Relaxed structures: HfTi6C7

Hydrostatic pressure was applied to HfTi6C7. The atoms and the lattice relaxed at each pressure.

HfTi6C7 (R-3m), relaxed in LAK (VASP):
{"group": "R-3m", "cell": {"a": 3.119, "c": 53.357}, "sites": [["C", "3b", 0, 0, 0.5], ["C", "6c", 0, 0, 0.0728], ["C", "6c", 0, 0, 0.2136], ["C", "6c", 0, 0, 0.3592], ["Hf", "3a", 0, 0, 0], ["Ti", "6c", 0, 0, 0.1432], ["Ti", "6c", 0, 0, 0.2839], ["Ti", "6c", 0, 0, 0.4296]]}

HfTi6C7 (R-3m), at 4 GPa, relaxed in PBE (VASP):
{"group": "R-3m", "cell": {"a": 3.087, "c": 52.759}, "sites": [["C", "3b", 0, 0, 0.5], ["C", "6c", 0, 0, 0.073], ["C", "6c", 0, 0, 0.2135], ["C", "6c", 0, 0, 0.3595], ["Hf", "3a", 0, 0, 0], ["Ti", "6c", 0, 0, 0.1433], ["Ti", "6c", 0, 0, 0.2838], ["Ti", "6c", 0, 0, 0.4298]]}

HfTi6C7 (R-3m), at 8 GPa, relaxed in PBE (VASP):
{"group": "R-3m", "cell": {"a": 3.072, "c": 52.496}, "sites": [["C", "3b", 0, 0, 0.5], ["C", "6c", 0, 0, 0.073], ["C", "6c", 0, 0, 0.2135], ["C", "6c", 0, 0, 0.3595], ["Hf", "3a", 0, 0, 0], ["Ti", "6c", 0, 0, 0.1433], ["Ti", "6c", 0, 0, 0.2837], ["Ti", "6c", 0, 0, 0.4298]]}

HfTi6C7 (R-3m), at 12 GPa, relaxed in PBE (VASP):
{"group": "R-3m", "cell": {"a": 3.057, "c": 52.249}, "sites": [["C", "3b", 0, 0, 0.5], ["C", "6c", 0, 0, 0.073], ["C", "6c", 0, 0, 0.2135], ["C", "6c", 0, 0, 0.3596], ["Hf", "3a", 0, 0, 0], ["Ti", "6c", 0, 0, 0.1433], ["Ti", "6c", 0, 0, 0.2837], ["Ti", "6c", 0, 0, 0.4298]]}

HfTi6C7 (R-3m), at 12 GPa, relaxed in LAK (VASP):
{"group": "R-3m", "cell": {"a": 3.075, "c": 52.613}, "sites": [["C", "3b", 0, 0, 0.5], ["C", "6c", 0, 0, 0.0729], ["C", "6c", 0, 0, 0.2136], ["C", "6c", 0, 0, 0.3593], ["Hf", "3a", 0, 0, 0], ["Ti", "6c", 0, 0, 0.1432], ["Ti", "6c", 0, 0, 0.2839], ["Ti", "6c", 0, 0, 0.4296]]}
